Relaxed structures: Sc6InB2Sb

In Sc6InB2Sb, every In atom was replaced by Al, Cd or Sn. Each began in the structure of Sc6InB2Sb, and the atoms and the lattice relaxed within its symmetry.

Sc6CdB2Sb (P4/mmm), held on the lattice of Sc6InB2Sb, relaxed in PBEsol (GPAW):
{"group": "P4/mmm", "cell": {"a": 4.606, "c": 9.198}, "sites": [["B", "2h", 0.5, 0.5, 0.2461], ["Cd", "1b", 0, 0, 0.5], ["Sb", "1a", 0, 0, 0], ["Sc", "1c", 0.5, 0.5, 0], ["Sc", "1d", 0.5, 0.5, 0.5], ["Sc", "4i", 0, 0.5, 0.2516]]}
